Relaxed structures: Cs2PdF6

Films of Cs2PdF6 with (110) faces were cut to different thicknesses. Each has the bulk's composition, and bare surfaces. The in-plane lattice was held at the bulk's, and all atoms relaxed.

Cs2PdF6 (Fm-3m), relaxed in PBEsol (VASP):
{"group": "Fm-3m", "cell": {"a": 8.941}, "sites": [["Cs", "8c", 0.25, 0.25, 0.25], ["F", "24e", 0, 0, 0.2148], ["Pd", "4a", 0, 0, 0]]}

The (110) surface of Cs2PdF6 (Fm-3m), 6.3 Å film, relaxed in PBEsol (VASP):
18
Lattice="6.3223 0 0 0 8.9411 0 0 0 18.8771" pbc="T T F"
F 1.773 4.471 6.674
F 4.55 4.471 6.674
Cs 0 2.354 7.88
Cs 0 6.587 7.88
F 3.161 2.548 8.011
Pd 3.161 4.471 7.989
F 3.161 6.393 8.011
F 1.794 4.471 9.356
F 4.528 4.471 9.356
F 1.367 0 9.521
F 4.955 0 9.521
Pd 0 0 10.888
F 0 1.923 10.866
F 0 7.018 10.866
Cs 3.161 2.117 10.997
Cs 3.161 6.824 10.997
F 1.388 0 12.203
F 4.934 0 12.203

The (110) surface of Cs2PdF6 (Fm-3m), 9.5 Å film, relaxed in PBEsol (VASP):
27
Lattice="6.3223 0 0 0 8.9411 0 0 0 22.0377" pbc="T T F"
F 1.761 4.471 6.608
F 4.561 4.471 6.608
Cs 0 2.36 7.9
F 3.161 2.547 7.938
Pd 3.161 4.471 7.91
F 3.161 6.394 7.938
Cs 0 6.581 7.9
F 1.783 4.471 9.267
F 4.54 4.471 9.267
F 1.343 0 9.644
F 4.979 0 9.644
Pd 0 0 11.019
F 0 1.921 11.019
Cs 3.161 2.242 11.019
Cs 3.161 6.699 11.019
F 0 7.02 11.019
F 1.343 0 12.394
F 4.979 0 12.394
F 1.783 4.471 12.771
F 4.54 4.471 12.771
Cs 0 2.36 14.138
F 3.161 2.547 14.099
Pd 3.161 4.471 14.127
F 3.161 6.394 14.099
Cs 0 6.581 14.138
F 1.761 4.471 15.43
F 4.561 4.471 15.43

The (110) surface of Cs2PdF6 (Fm-3m), 12.6 Å film, relaxed in PBEsol (VASP):
36
Lattice="6.3223 0 0 0 8.9411 0 0 0 25.1984" pbc="T T F"
F 1.765 4.471 6.604
F 4.557 4.471 6.604
Cs 0 2.359 7.864
F 3.161 2.548 7.941
Pd 3.161 4.471 7.912
F 3.161 6.393 7.941
Cs 0 6.582 7.864
F 1.785 4.471 9.27
F 4.537 4.471 9.27
F 1.35 0 9.569
F 4.973 0 9.569
Pd 0 0 10.937
F 0 1.921 10.941
F 0 7.02 10.941
Cs 3.161 2.249 11.028
Cs 3.161 6.692 11.028
F 1.353 0 12.301
F 4.969 0 12.301
F 1.808 4.471 12.897
F 4.514 4.471 12.897
Cs 0 2.221 14.17
Cs 0 6.72 14.17
F 3.161 2.549 14.257
Pd 3.161 4.471 14.262
F 3.161 6.392 14.257
F 1.811 4.471 15.629
F 4.511 4.471 15.629
F 1.376 0 15.928
F 4.946 0 15.928
Pd 0 0 17.287
F 0 1.923 17.257
Cs 3.161 2.111 17.334
Cs 3.161 6.83 17.334
F 0 7.018 17.257
F 1.396 0 18.594
F 4.926 0 18.594
